Relaxed structures: NpP

The crystal structure of NpP was changed from rocksalt to NiAs type or WC type. The composition was held, and the atoms and the lattice relaxed within each structure's symmetry.

NpP (Fm-3m), spin-polarized, relaxed in PBEsol (our DFT code):
{"group": "Fm-3m", "cell": {"a": 5.521}, "sites": [["Np", "4a", 0, 0, 0], ["P", "4b", 0, 0, 0.5]]}

NpP (Fm-3m), spin-polarized, relaxed in AM05 (VASP):
{"group": "Fm-3m", "cell": {"a": 5.491}, "sites": [["Np", "4a", 0, 0, 0], ["P", "4b", 0, 0, 0.5]]}

NpP (Fm-3m), spin-polarized, relaxed in r2SCAN (our DFT code):
{"group": "Fm-3m", "cell": {"a": 5.704}, "sites": [["Np", "4a", 0, 0, 0], ["P", "4b", 0, 0, 0.5]]}

NpP (Fm-3m), spin-polarized, relaxed in r2SCAN-L (VASP):
{"group": "Fm-3m", "cell": {"a": 5.701}, "sites": [["Np", "4a", 0, 0, 0], ["P", "4b", 0, 0, 0.5]]}

NpP (Fm-3m), spin-polarized, relaxed in HSE06 (our DFT code):
{"group": "Fm-3m", "cell": {"a": 5.651}, "sites": [["Np", "4a", 0, 0, 0], ["P", "4b", 0, 0, 0.5]]}

NpP (P63/mmc), spin-polarized, relaxed in AM05 (VASP):
{"group": "P6_3/mmc", "cell": {"a": 4.021, "c": 5.965}, "sites": [["Np", "2a", 0, 0, 0], ["P", "2c", "1/3", "2/3", 0.25]]}

NpP (P63/mmc), spin-polarized, relaxed in r2SCAN (our DFT code) (doubtful: it relaxed to a cell whose proportions differ from the given one's by over 8%):
{"group": "P6_3/mmc", "cell": {"a": 4.101, "c": 6.908}, "sites": [["Np", "2a", 0, 0, 0], ["P", "2c", "1/3", "2/3", 0.25]]}

NpP (P63/mmc), spin-polarized, relaxed in r2SCAN-L (VASP) (doubtful: it relaxed to a cell whose proportions differ from the given one's by over 8%):
{"group": "P6_3/mmc", "cell": {"a": 4.094, "c": 6.899}, "sites": [["Np", "2a", 0, 0, 0], ["P", "2c", "1/3", "2/3", 0.25]]}

NpP (P63/mmc), spin-polarized, relaxed in HSE06 (our DFT code) (doubtful: it relaxed to a cell whose proportions differ from the given one's by over 8%):
{"group": "P6_3/mmc", "cell": {"a": 4.099, "c": 6.99}, "sites": [["Np", "2a", 0, 0, 0], ["P", "2c", "1/3", "2/3", 0.25]]}

NpP (P-6m2), spin-polarized, relaxed in AM05 (VASP):
{"group": "P-6m2", "cell": {"a": 3.654, "c": 3.595}, "sites": [["Np", "1a", 0, 0, 0], ["P", "1d", "1/3", "2/3", 0.5]]}

NpP (P-6m2), spin-polarized, relaxed in r2SCAN (our DFT code):
{"group": "P-6m2", "cell": {"a": 3.812, "c": 3.702}, "sites": [["Np", "1a", 0, 0, 0], ["P", "1d", "1/3", "2/3", 0.5]]}

NpP (P-6m2), spin-polarized, relaxed in r2SCAN-L (VASP):
{"group": "P-6m2", "cell": {"a": 3.806, "c": 3.708}, "sites": [["Np", "1a", 0, 0, 0], ["P", "1d", "1/3", "2/3", 0.5]]}

NpP (P-6m2), spin-polarized, relaxed in HSE06 (our DFT code):
{"group": "P-6m2", "cell": {"a": 3.928, "c": 3.589}, "sites": [["Np", "1a", 0, 0, 0], ["P", "1d", "1/3", "2/3", 0.5]]}
